Mn5Pt (Cmmm)

This crystal was built from Fe5Ir (Cmmm) by replacing Ir by Pt, then replacing Fe by Mn.

Our DFT code relaxed the cell in PBEsol, with our DFT code's soft PAW datasets, plane waves to 420 eV, Gaussian smearing of 0.1 eV. That geometry also served for TM (VASP) and rVV10 (VASP). A copy was also relaxed with the machine-learned potential PET-OMat-S.

Computing times, on virtual CPUs of a shared AMD EPYC server
Method | k-points | One run
PBEsol (our DFT code) | 11×11×10 | 2.1 min on 1 CPU
rVV10 (VASP) | 11×11×10 | not given
TM (VASP) | 11×11×10 | not given
PET-OMat-S | n/a | under 1 s on 1 CPU
PBEsol+DMFT (w2dynamics) | 10×10×10 | not given
One run is the wall time to compute the 6-atom cell from scratch, at fixed geometry with those k-points, plus any analysis of its bands, orbitals and charges, which differs between methods. DMFT's k-points and times are for primitive cells, which can have fewer atoms, and one run covers its bands and all the iterations of its loop.

The cell's proportions changed by 42% as it relaxed. The formation energy's elemental references include antiferromagnetic fcc Mn. TM is Tao and Mo's meta-GGA, which comes from an expansion of the density matrix. The density of states is a broadened average over interpolated bands, and can be 20% or more from the value at the Fermi level itself. Bulk Mn5Pt was computed with parallel spins. At its relaxed geometry under PBEsol, the lower of two antiparallel starts ends within 15 meV per magnetic atom, so the true order is left open.

{"space_group": "Cmmm (No. 65)", "abc_angstrom": [3.622, 10.905, 3.574], "angles": [90, 90, 90], "sites": [["Mn", "2a", 0, 0, 0], ["Mn", "4i", 0, 0.3295, 0], ["Mn", "4j", 0, 0.1679, 0.5], ["Pt", "2c", 0, 0.5, 0.5]]}

Property | Method and value
Formation energy (eV/atom) | PET-OMat-S gives −0.123
Spin moment per atom (μB) | TM gives 0.75, rVV10 gives 0.44
Volume per atom (Å³) | PET-OMat-S gives 12.85
Bulk modulus (GPa) | PET-OMat-S gives 91
Density of states at E_F (states/eV per atom) | TM gives 1.24, rVV10 gives 1.50

r2SCAN in our DFT code has no result, as it relaxes the crystal to another structure. Dynamical mean-field theory (PBEsol+DMFT in w2dynamics; U = 6 eV and J = 0.76 eV on Mn d) describes the paramagnet at 600 K. Such results depend on U and J. The paramagnet is a metal whose quasiparticles are damped, so its mass enhancement is rough. It has a mass enhancement of 3.3 and unscreened d moments of up to 1.8 μB.

At 0 K, PBEsol finds no imaginary vibration at the zone centre.